Relaxed structures: GeSi2N4

In GeSi2N4, every Ge atom was replaced by Zr, Hf or Pb. Each began in the structure of GeSi2N4, and the atoms and the lattice relaxed within its symmetry.

ZrSi2N4 (Pm), held on the lattice of GeSi2N4, relaxed in PBE (VASP):
{"group": "Pm", "cell": {"a": 7.803, "b": 2.985, "c": 7.813, "beta": 119.8}, "sites": [["N", "1a", 0.3095, 0, 0.2746], ["N", "1a", 0.3735, 0, 0.7141], ["N", "1a", 0.7789, 0, 0.0016], ["N", "1a", 0.9853, 0, 0.6833], ["N", "1b", 0.325, 0.5, 0.9846], ["N", "1b", 0.6475, 0.5, 0.3477], ["N", "1b", 0.6623, 0.5, 0.6721], ["N", "1b", 0.9725, 0.5, 0.3659], ["Si", "1a", 0.2458, 0, 0.8414], ["Si", "1a", 0.6133, 0, 0.7521], ["Si", "1b", 0.3988, 0.5, 0.2413], ["Si", "1b", 0.8352, 0.5, 0.5868], ["Zr", "1a", 0.151, 0, 0.4187], ["Zr", "1b", 0.7014, 0.5, 0.1158]]}
